W2MoTeO12 (P1)

W2MoTeO12 was modelled from WMoO6 (P21; itself made from WO3 by substitution) by replacing 50% of the Mo by Te in an ordered pattern.

How was it computed?
Quantum ESPRESSO relaxed the cell in PBEsol, with PseudoDojo 0.4.1 norm-conserving PBEsol pseudopotentials, cutoffs of 80 Ry for the orbitals and 320 Ry for the density, and Gaussian smearing of 0.02 eV. That geometry also served for the hybrid HSE03 (VASP).

Computing times, on virtual CPUs of a shared server
Method | k-points | One run
PBEsol (Quantum ESPRESSO) | 6×3×3 | 5.4 min on 8 CPUs
r2SCAN (VASP) | 6×3×3 | not given
HSE03 (VASP) | 4×2×2 | not given
One run is the wall time to compute the 16-atom cell from scratch, at fixed geometry with those k-points, plus any analysis of its bands, orbitals and charges, which differs between methods.

A machine-learned potential finds that this structure, once disturbed, distorts and gains at least 11 meV per atom. Spin-orbit coupling is left out of the properties listed below, though the crystal holds Te and W.

Where are the atoms?
The crystal is triclinic (P1). Its primitive cell in extended XYZ format, in Å:
16
Lattice="-0.0006 -0.0005 3.8746 7.3738 0.0021 -0.0011 0.0021 7.4486 0.0017" pbc="T T T"
O 5.526 3.705 2.019
O 1.834 3.772 1.911
O 1.853 0.029 1.941
O 5.541 7.41 1.915
O 1.431 1.923 0.001
O 2.26 5.608 0.003
O 3.676 3.405 0.033
O 5.888 1.837 0.058
O 3.739 0.472 0.017
O 7.356 4.103 0.021
O 7.374 7.064 0.011
O 5.176 5.576 0.002
Te 1.87 0.051 0.008
Mo 5.525 7.298 3.636
W 5.521 3.574 0.256
W 1.808 3.78 3.67

What does the calculation predict?
Property | Method and value
Band gap (eV) | PBEsol gives 0.90, HSE03 gives 1.94
Formation energy (eV/atom) | PBEsol gives −1.774
Volume per atom (Å³) | PBEsol gives 13.30

In PBEsol the gap is indirect; the valence edge is mainly O p; the conduction edge is mainly O p and Te s.

What is known of its stability?
At 0 K, the machine-learned potential MACE-MPA-0 finds it unstable, with imaginary vibration in a supercell of 32 atoms (down to 104i cm⁻¹).